Orthorhombic K2SBr3F3 from first principles

K2SBr3F3 was built from K2SCl6 (Fm-3m) by replacing 50% of the Cl by Br in an ordered pattern, then replacing Cl by F.

We optimised the atoms and lattice with plane-wave r2SCAN in VASP, keeping the symmetry. For comparison we relaxed it with the hybrid HSE06 (VASP) and PBEsol (GPAW).

Computing times, on virtual CPUs of a shared Intel Xeon server
Method | k-points | One run
r2SCAN (VASP) | 4×4×4 | not given
PBEsol (GPAW) | 4×4×4 | 3.1 min on 2 CPUs
SCAN (GPAW) | 4×4×4 | 2.9 min on 6 CPUs
HSE06 (VASP) | 2×2×2 | not given
One run is the wall time to compute the 9-atom cell from scratch, at fixed geometry with those k-points, plus any analysis of its bands, orbitals and charges, which differs between methods. Semilocal runs correct the energies, forces and stresses of HSE06 (VASP) for a coarse k-mesh, and a single run's time leaves them out.

A machine-learned potential finds that this structure, once disturbed, distorts and gains at least 34 meV per atom. The formation energy's elemental references include the Br2 molecule and the S8 molecule. Optical values are for the mean permittivity over polarisations, from direct transitions, broadened by 0.1 eV or more, and lack excitons, local fields and phonons. They have a k-mesh of their own (6×6×6), which can leave them a few per cent off. For HSE06 they come from its own bands, often on a coarser mesh. The onset of absorption is not the band gap. In tests on known crystals, it was typically 23% too low in PBEsol and 8% too low in r2SCAN, but 9% too high with the hybrid HSE06. The HSE06 k-mesh is coarse, which can put its gap about 0.1 eV off.

The crystal is orthorhombic (Fmm2). Its primitive cell in extended XYZ format, in Å:
9
Lattice="0 5.2592 4.4642 4.9487 0 4.4642 4.9487 5.2592 0" pbc="T T T"
S 4.949 10.357 4.464
Br 2.526 5.206 4.464
Br 7.372 5.206 4.464
Br 4.949 2.603 4.464
F 4.949 8.665 4.464
F 4.949 4.942 1.753
F 4.949 4.942 7.175
K 2.474 2.706 2.232
K 7.423 7.965 6.696

Property | Method and value
Band gap (eV) | r2SCAN gives 1.88, HSE06 gives 2.62, PBEsol gives 1.76
Formation energy (eV/atom) | r2SCAN gives −1.591, HSE06 gives −1.454, PBEsol gives −1.523
Volume per atom (Å³) | r2SCAN gives 25.82, HSE06 gives 27.52, PBEsol gives 25.19
Onset of strong absorption (10 per μm), in eV | r2SCAN gives 1.99, HSE06 gives 2.72, PBEsol gives 1.90

In r2SCAN the gap is indirect; the valence edge is mainly Br p; the conduction edge is mainly S p and Br p. Local-orbital LDA in the program SIESTA has no result, as it relaxes the crystal to another structure.

At 0 K, the machine-learned potential SevenNet-0 finds it unstable, with imaginary vibration at the zone centre (down to 59i cm⁻¹).